Computed properties of Pb3HfTi2O9 (P-3m1)

The starting structure is that of PbTiO3 (Pm-3m), with 1/3 of the Ti replaced by Hf in one ordered arrangement.

How was it computed?
We optimised the atoms and lattice with plane-wave PBE in Quantum ESPRESSO, keeping the symmetry. We then ran the hybrid HSEsol (VASP) on the result. For comparison we relaxed it with the machine-learned potential MACE-MPA-0.

Computing times, on virtual CPUs of a shared server
Method | k-points | One run
PBE (Quantum ESPRESSO) | 5×5×4 | 2.4 min on 6 CPUs
r2SCAN+rVV10 (VASP) | 5×5×4 | not given
HSEsol (VASP) | 3×3×2 | not given
MACE-MPA-0 | n/a | under 1 s on 1 CPU
One run is the wall time to compute the 15-atom cell from scratch, at fixed geometry with those k-points, plus any analysis of its bands, orbitals and charges, which differs between methods.

A machine-learned potential finds that this structure, once disturbed, distorts and gains at least 18 meV per atom. The HSEsol k-mesh misses a band edge, which was reached by a step of 0.34 eV along the PBE bands. Spin-orbit coupling is left out of the properties listed below, though the crystal holds Pb.

Where are the atoms?
data_Pb3HfTi2O9
_symmetry_space_group_name_H-M 'P-3m1'
_symmetry_Int_Tables_number 164
_cell_length_a 5.7
_cell_length_b 5.7
_cell_length_c 7.069
_cell_angle_alpha 90
_cell_angle_beta 90
_cell_angle_gamma 120
loop_
_atom_site_label
_atom_site_fract_x
_atom_site_fract_y
_atom_site_fract_z
O1 0.3383 0.1691 0.1772
O2 0 0.5 0.5
Ti1 0.6667 0.3333 0.3199
Hf1 0 0 0
Pb1 0.3333 0.6667 0.2184
Pb2 0 0 0.5

What is known of its stability?
At 0 K, MACE-MPA-0 finds it unstable, with imaginary vibration at the zone centre (down to 119i cm⁻¹).

What does the calculation predict?
Band gap (eV): PBE gives 2.18, HSEsol gives 3.32
Formation energy (eV/atom): PBE gives −2.369, MACE-MPA-0 gives −2.528
Volume per atom (Å³): PBE gives 13.26, MACE-MPA-0 gives 13.29
Bulk modulus (GPa): MACE-MPA-0 gives 128

In PBE the gap is indirect; the valence edge is mainly O p and Pb s; the conduction edge is mainly Ti d.